Relaxed structures: Sr2PdO3

The outermost plane of Sr on both faces of a (001) film of Sr2PdO3 was replaced by Ca, Ba or Pb. The film has 12 atoms in its cell. They relaxed, at the in-plane lattice that an earlier step gave it.

A (001) film of Sr2PdO3, about 13 Å thick, relaxed in PBEsol (Quantum ESPRESSO):
12
Lattice="3.9828 0 0 0 3.5069 0 0 0 23.4234" pbc="T T F"
O 1.991 1.753 6.504
Sr 0 0 6.665
O 0 1.753 8.446
Pd 1.991 1.753 8.543
Sr 0 0 10.399
O 1.991 1.753 10.597
O 0 0 12.827
Sr 1.991 1.753 13.024
Pd 0 0 14.88
O 1.991 0 14.977
Sr 1.991 1.753 16.759
O 0 0 16.92

A (001) film of Sr2PdO3, about 13 Å thick, relaxed in optB88-vdW (SIESTA):
12
Lattice="3.9828 0 0 0 3.5069 0 0 0 23.4234" pbc="T T F"
O 1.991 1.753 6.396
Sr 0 0 6.562
O 0 1.753 8.388
Pd 1.991 1.753 8.478
Sr 0 0 10.374
O 1.991 1.753 10.569
O 0 0 12.854
Sr 1.991 1.753 13.049
Pd 0 0 14.946
O 1.991 0 15.036
Sr 1.991 1.753 16.861
O 0 0 17.028

A (001) film of Sr2PdO3, about 13 Å thick, with Ca for the outermost Sr, relaxed in PBEsol (Quantum ESPRESSO):
12
Lattice="3.9828 0 0 0 3.5069 0 0 0 23.416" pbc="T T F"
O 1.991 1.753 6.532
Ca 0 0 6.767
O 0 1.753 8.342
Pd 1.991 1.753 8.542
Sr 0 0 10.394
O 1.991 1.753 10.608
O 0 0 12.808
Sr 1.991 1.753 13.022
Pd 0 0 14.875
O 1.991 0 15.074
Ca 1.991 1.753 16.649
O 0 0 16.884

A (001) film of Sr2PdO3, about 13 Å thick, with Ca for the outermost Sr, relaxed in optB88-vdW (SIESTA):
12
Lattice="3.9828 0 0 0 3.5069 0 0 0 23.416" pbc="T T F"
O 1.991 1.753 6.428
Ca 0 0 6.663
O 0 1.753 8.275
Pd 1.991 1.753 8.477
Sr 0 0 10.368
O 1.991 1.753 10.58
O 0 0 12.836
Sr 1.991 1.753 13.048
Pd 0 0 14.939
O 1.991 0 15.141
Ca 1.991 1.753 16.753
O 0 0 16.988

A (001) film of Sr2PdO3, about 13 Å thick, with Ba for the outermost Sr, relaxed in PBEsol (Quantum ESPRESSO):
12
Lattice="3.9828 0 0 0 3.5069 0 0 0 23.416" pbc="T T F"
O 1.991 1.753 6.438
Ba 0 0 6.531
Pd 1.991 1.753 8.492
O 0 1.753 8.619
Sr 0 0 10.416
O 1.991 1.753 10.55
O 0 0 12.866
Sr 1.991 1.753 13
O 1.991 0 14.797
Pd 0 0 14.924
Ba 1.991 1.753 16.885
O 0 0 16.978

A (001) film of Sr2PdO3, about 13 Å thick, with Ba for the outermost Sr, relaxed in optB88-vdW (SIESTA):
12
Lattice="3.9828 0 0 0 3.5069 0 0 0 23.416" pbc="T T F"
O 1.991 1.753 6.323
Ba 0 0 6.43
Pd 1.991 1.753 8.419
O 0 1.753 8.552
Sr 0 0 10.391
O 1.991 1.753 10.522
O 0 0 12.894
Sr 1.991 1.753 13.025
O 1.991 0 14.864
Pd 0 0 14.997
Ba 1.991 1.753 16.986
O 0 0 17.093

A (001) film of Sr2PdO3, about 13 Å thick, with Pb for the outermost Sr, relaxed in PBEsol (Quantum ESPRESSO):
12
Lattice="3.9828 0 0 0 3.5069 0 0 0 23.416" pbc="T T F"
Pb 0 0 6.545
O 1.991 1.753 6.552
O 0 1.753 8.388
Pd 1.991 1.753 8.552
Sr 0 0 10.39
O 1.991 1.753 10.61
O 0 0 12.806
Sr 1.991 1.753 13.026
Pd 0 0 14.864
O 1.991 0 15.028
O 0 0 16.864
Pb 1.991 1.753 16.871

A (001) film of Sr2PdO3, about 13 Å thick, with Pb for the outermost Sr, relaxed in optB88-vdW (SIESTA):
12
Lattice="3.9828 0 0 0 3.5069 0 0 0 23.416" pbc="T T F"
Pb 0 0 6.396
O 1.991 1.753 6.451
O 0 1.753 8.31
Pd 1.991 1.753 8.49
Sr 0 0 10.362
O 1.991 1.753 10.583
O 0 0 12.833
Sr 1.991 1.753 13.054
Pd 0 0 14.926
O 1.991 0 15.106
O 0 0 16.965
Pb 1.991 1.753 17.02
